Relaxed structures: CdZnO2

One point defect at a time was put into strained CdZnO2: Cd vacancy; Zn vacancy; O interstitial. The perfect cell has 32 atoms. Its lattice was held, and the atoms relaxed.

A neutral Cd vacancy in CdZnO2 (Pmm2), under +1% of biaxial strain in the (100) plane (on the ordered crystal's own axes), 32-atom cell, spin-polarized, relaxed in PBE:
{"group": "Fmm2", "cell": {"a": 13.474, "b": 13.833, "c": 10.035}, "sites": [["Cd", "4a", 0, 0, 0.4988], ["Cd", "8b", 0.25, 0.25, 0.4982], ["Cd", "8c", 0, 0.2373, 0.9992], ["Cd", "8d", 0.235, 0, 0.9985], ["O", "8c", 0, 0.1295, 0.367], ["O", "8c", 0, 0.1299, 0.8423], ["O", "8d", 0.1278, 0, 0.1597], ["O", "8d", 0.1303, 0, 0.6355], ["O", "16e", 0.1256, 0.2474, 0.1426], ["O", "16e", 0.2477, 0.1252, 0.8599], ["Zn", "16e", 0.1236, 0.1246, 0.2539], ["Zn", "16e", 0.125, 0.1237, 0.7441]]}

A neutral Zn vacancy in CdZnO2 (Pmm2), under +1% of biaxial strain in the (100) plane (on the ordered crystal's own axes), 32-atom cell, spin-polarized, relaxed in PBE:
{"group": "Fmm2", "cell": {"a": 13.474, "b": 13.833, "c": 10.035}, "sites": [["Cd", "16e", 0.1229, 0.1272, 0.9944], ["Cd", "16e", 0.1275, 0.123, 0.5028], ["O", "8c", 0, 0.1195, 0.1404], ["O", "8c", 0, 0.1559, 0.6211], ["O", "8d", 0.1205, 0, 0.3626], ["O", "8d", 0.1513, 0, 0.8791], ["O", "16e", 0.1257, 0.2472, 0.3582], ["O", "16e", 0.2469, 0.1254, 0.1447], ["Zn", "4a", 0, 0, 0.2492], ["Zn", "8b", 0.25, 0.25, 0.2488], ["Zn", "8c", 0, 0.2421, 0.2506], ["Zn", "8d", 0.2446, 0, 0.2483]]}

A neutral O interstitial in CdZnO2 (Pmm2), under +1% of biaxial strain in the (100) plane (on the ordered crystal's own axes), 32-atom cell, relaxed in PBE:
{"group": "Fmm2", "cell": {"a": 13.474, "b": 13.833, "c": 10.035}, "sites": [["Cd", "8d", 0.124, 0, 0.1218], ["Cd", "8d", 0.1376, 0, 0.6066], ["Cd", "16e", 0.1243, 0.2459, 0.6227], ["O", "4a", 0, 0, 0.2651], ["O", "8b", 0.25, 0.25, 0.2636], ["O", "8c", 0, 0.0558, 0.7273], ["O", "8c", 0, 0.2424, 0.2655], ["O", "8d", 0.2494, 0, 0.7658], ["O", "16e", 0.1258, 0.1265, 0.9859], ["O", "16e", 0.1275, 0.1272, 0.4757], ["Zn", "8c", 0, 0.1216, 0.3726], ["Zn", "8c", 0, 0.1417, 0.8853], ["Zn", "16e", 0.2474, 0.1261, 0.8684]]}
